Crystal record: Sr4Te3 (R-3m)

The starting structure is a calculated one from the Alexandria database (agm005534509).

We optimised the atoms and lattice with plane-wave r2SCAN in our DFT code, keeping the symmetry. For comparison we relaxed it with PBEsol (our DFT code) and the machine-learned potential PET-OMat-S.

Computing times, on virtual CPUs of a shared AMD EPYC server
Method | k-points | One run
r2SCAN (our DFT code) | 6×6×6 | 49 s on 1 CPU
r2SCAN (VASP) | 6×6×6 | not given
PBEsol (our DFT code) | 6×6×6 | 29 s on 1 CPU
r2SCAN+SOC (our DFT code) | 6×6×6 | 1.7 min on 2 CPUs
mBEEF (VASP) | 6×6×6 | not given
N12-SX (VASP) | 3×3×3 | not given
HSE06 (VASP) | 3×3×3 | not given
PET-OMat-S | n/a | under 1 s on 1 CPU
One run is the wall time to compute the 7-atom cell from scratch, at fixed geometry with those k-points, plus any analysis of its bands, orbitals and charges, which differs between methods. Semilocal runs correct the energies, forces and stresses of N12-SX (VASP) and HSE06 (VASP) for a coarse k-mesh, and a single run's time leaves them out.

The crystal is trigonal, R-3m (No. 166, hexagonal axes), with a = 4.674 Å, c = 46.037 Å. Its sites are Sr 6c (0, 0, 0.1279), 6c (0, 0, 0.3756); Te 3a (0, 0, 0), 6c (0, 0, 0.2481).

Formation energy (eV/atom): r2SCAN gives −1.703, PBEsol gives −1.445, PET-OMat-S gives −1.436
Volume per atom (Å³): r2SCAN gives 41.47, PBEsol gives 39.53, PET-OMat-S gives 41.96
Bulk modulus (GPa): PBEsol gives 27, PET-OMat-S gives 23
Shear modulus (GPa): PBEsol gives 14, PET-OMat-S gives 12
Debye temperature from elasticity (K): PBEsol gives 176, PET-OMat-S gives 159
Highest TO phonon at Γ (cm⁻¹): PBEsol gives 149, PET-OMat-S gives 141

It has no band gap in r2SCAN. It has none in N12-SX or HSE06 either.

At 0 K, PBEsol finds no imaginary vibration at the zone centre.